Relaxed structures: TaTi3Si3Ge

Biaxial strain was applied to TaTi3Si3Ge in the (001) plane. Positive strain is tensile. Indices refer to the conventional cell of the ordered crystal (Pmm2). The atoms and the rest of the lattice relaxed, so that the only stress is the imposed one.

TaTi3Si3Ge (Pmm2), -2.4% biaxial strain in the (001) plane, relaxed in PBEsol (VASP):
{"group": "Pmm2", "cell": {"a": 3.49, "b": 4.314, "c": 7.705}, "sites": [["Ge", "1d", 0.5, 0.5, 0.7485], ["Si", "1a", 0, 0, 0.2548], ["Si", "1a", 0, 0, 0.7457], ["Si", "1d", 0.5, 0.5, 0.251], ["Ta", "1c", 0.5, 0, 0.0003], ["Ti", "1b", 0, 0.5, 0.0065], ["Ti", "1b", 0, 0.5, 0.4935], ["Ti", "1c", 0.5, 0, 0.4997]]}

TaTi3Si3Ge (Pmm2), -1.2% biaxial strain in the (001) plane, relaxed in PBEsol (VASP):
{"group": "Pmm2", "cell": {"a": 3.533, "b": 4.367, "c": 7.607}, "sites": [["Ge", "1d", 0.5, 0.5, 0.7487], ["Si", "1a", 0, 0, 0.2548], ["Si", "1a", 0, 0, 0.7457], ["Si", "1d", 0.5, 0.5, 0.2508], ["Ta", "1c", 0.5, 0, 0.0001], ["Ti", "1b", 0, 0.5, 0.0071], ["Ti", "1b", 0, 0.5, 0.4929], ["Ti", "1c", 0.5, 0, 0.4999]]}

TaTi3Si3Ge (Pmm2), +1.2% biaxial strain in the (001) plane, relaxed in PBEsol (VASP):
{"group": "Pmm2", "cell": {"a": 3.619, "b": 4.474, "c": 7.421}, "sites": [["Ge", "1d", 0.5, 0.5, 0.7491], ["Si", "1a", 0, 0, 0.255], ["Si", "1a", 0, 0, 0.7456], ["Si", "1d", 0.5, 0.5, 0.2504], ["Ta", "1c", 0.5, 0, 0.0007], ["Ti", "1b", 0, 0.5, 0.007], ["Ti", "1b", 0, 0.5, 0.493], ["Ti", "1c", 0.5, 0, 0.4993]]}

TaTi3Si3Ge (Pmm2), +2.4% biaxial strain in the (001) plane, relaxed in PBEsol (VASP):
{"group": "Pmm2", "cell": {"a": 3.662, "b": 4.527, "c": 7.33}, "sites": [["Ge", "1d", 0.5, 0.5, 0.7491], ["Si", "1a", 0, 0, 0.2551], ["Si", "1a", 0, 0, 0.7455], ["Si", "1d", 0.5, 0.5, 0.2502], ["Ta", "1c", 0.5, 0, 0.0011], ["Ti", "1b", 0, 0.5, 0.0066], ["Ti", "1b", 0, 0.5, 0.4934], ["Ti", "1c", 0.5, 0, 0.499]]}

TaTi3Si3Ge (Pmm2), +2.4% biaxial strain in the (001) plane, other dimensions held, relaxed in PBEsol (VASP):
{"group": "Pmm2", "cell": {"a": 3.662, "b": 4.527, "c": 7.513}, "sites": [["Ge", "1d", 0.5, 0.5, 0.7494], ["Si", "1a", 0, 0, 0.2543], ["Si", "1a", 0, 0, 0.7465], ["Si", "1d", 0.5, 0.5, 0.25], ["Ta", "1c", 0.5, 0, 0.001], ["Ti", "1b", 0, 0.5, 0.0072], ["Ti", "1b", 0, 0.5, 0.4927], ["Ti", "1c", 0.5, 0, 0.499]]}
